Relaxed structures: Ti6O

In Ti6O, one O atom in 4 was replaced by B or P. All runs used one cell of 28 atoms, in which the atoms and the lattice relaxed.

B substituting for O in Ti6O (C2/m), 1 in 4, relaxed in r2SCAN (VASP):
{"group": "C2/m", "cell": {"a": 10.852, "b": 8.881, "c": 10.242, "beta": 118.08}, "sites": [["B", "2a", 0, 0, 0], ["O", "2c", 0, 0, 0.5], ["O", "4i", 0.0022, 0.5, 0.2507], ["Ti", "4i", 0.1284, 0.5, 0.9781], ["Ti", "4i", 0.1302, 0.5, 0.4785], ["Ti", "4i", 0.1305, 0, 0.7323], ["Ti", "4i", 0.1388, 0, 0.2378], ["Ti", "8j", 0.127, 0.3348, 0.73], ["Ti", "8j", 0.1313, 0.1649, 0.4847], ["Ti", "8j", 0.1326, 0.3341, 0.2322], ["Ti", "8j", 0.1359, 0.1686, 0.9847]]}

B substituting for O in Ti6O (C2/m), 1 in 4, relaxed in PBEsol (Quantum ESPRESSO):
{"group": "C2/m", "cell": {"a": 10.747, "b": 8.78, "c": 10.123, "beta": 118.0}, "sites": [["B", "2a", 0, 0, 0], ["O", "2c", 0, 0, 0.5], ["O", "4i", 0.0022, 0.5, 0.2504], ["Ti", "4i", 0.1278, 0.5, 0.978], ["Ti", "4i", 0.1294, 0.5, 0.4782], ["Ti", "4i", 0.1294, 0, 0.7322], ["Ti", "4i", 0.1391, 0, 0.2388], ["Ti", "8j", 0.126, 0.3346, 0.7292], ["Ti", "8j", 0.1307, 0.1652, 0.4846], ["Ti", "8j", 0.1321, 0.3342, 0.2316], ["Ti", "8j", 0.136, 0.1695, 0.9844]]}

P substituting for O in Ti6O (C2/m), 1 in 4, relaxed in r2SCAN (VASP):
{"group": "C2/m", "cell": {"a": 10.962, "b": 8.928, "c": 10.286, "beta": 118.01}, "sites": [["O", "2c", 0, 0, 0.5], ["O", "4i", 0.0017, 0.5, 0.2494], ["P", "2a", 0, 0, 0], ["Ti", "4i", 0.1276, 0.5, 0.4741], ["Ti", "4i", 0.1283, 0.5, 0.9773], ["Ti", "4i", 0.1294, 0, 0.7322], ["Ti", "4i", 0.1491, 0, 0.2535], ["Ti", "8j", 0.1262, 0.335, 0.7287], ["Ti", "8j", 0.1318, 0.1646, 0.4868], ["Ti", "8j", 0.1322, 0.335, 0.2303], ["Ti", "8j", 0.1432, 0.1764, 0.984]]}

P substituting for O in Ti6O (C2/m), 1 in 4, relaxed in PBEsol (Quantum ESPRESSO):
{"group": "C2/m", "cell": {"a": 10.856, "b": 8.829, "c": 10.166, "beta": 117.91}, "sites": [["O", "2c", 0, 0, 0.5], ["O", "4i", 0.0014, 0.5, 0.249], ["P", "2a", 0, 0, 0], ["Ti", "4i", 0.1269, 0.5, 0.4739], ["Ti", "4i", 0.1282, 0.5, 0.9776], ["Ti", "4i", 0.1284, 0, 0.732], ["Ti", "4i", 0.149, 0, 0.2543], ["Ti", "8j", 0.1256, 0.3348, 0.7279], ["Ti", "8j", 0.1311, 0.165, 0.4866], ["Ti", "8j", 0.1313, 0.335, 0.2297], ["Ti", "8j", 0.1429, 0.1778, 0.9834]]}
